Li2MnCoP2 (P-4m2)

The starting structure is that of LiFeAs (P4/nmm), with As replaced by P and Fe replaced by equal parts of Mn and Co in one ordered arrangement.

The geometry is from PBE (VASP, 520 eV cutoff) under symmetry constraints. Values from the machine-learned potential PET-OMat-S and AM05 (Quantum ESPRESSO) follow a separate relaxation.

Computing times, on virtual CPUs of a shared server
Method | k-points | One run
PBE (VASP) | 9×9×6 | not given
AM05 (Quantum ESPRESSO) | 9×9×6 | 2.3 min on 2 CPUs
SCAN (GPAW) | 9×9×6 | not given
PET-OMat-S | n/a | under 1 s on 1 CPU
One run is the wall time to compute the 6-atom cell from scratch, at fixed geometry with those k-points, plus any analysis of its bands, orbitals and charges, which differs between methods.

The density of states is a broadened average over interpolated bands, and can be 20% or more from the value at the Fermi level itself. The properties listed below are for a state with no moment on Co or Mn. The formation energy's elemental references include antiferromagnetic fcc Mn and orthorhombic P.

{"space_group": "P-4m2 (No. 115)", "abc_angstrom": [3.705, 3.705, 5.881], "angles": [90, 90, 90], "sites": [["Li", "2g", 0, 0.5, 0.1534], ["P", "2g", 0.5, 0, 0.2909], ["Mn", "1d", 0, 0, 0.5], ["Co", "1c", 0.5, 0.5, 0.5]]}

At 0 K, PET-OMat-S finds no imaginary vibration in a supercell of 48 atoms.

Property | PBE | PET-OMat-S | AM05
Formation energy (eV/atom) | −0.687 | −0.684 | n/a
Volume per atom (Å³) | 13.45 | 13.43 | 13.03
Bulk modulus (GPa) | n/a | 72 | n/a
Density of states at E_F (states/eV per atom) | 0.54 | n/a | 0.52

It has no band gap in PBE, and the states at the Fermi level are mainly Mn d and Co d.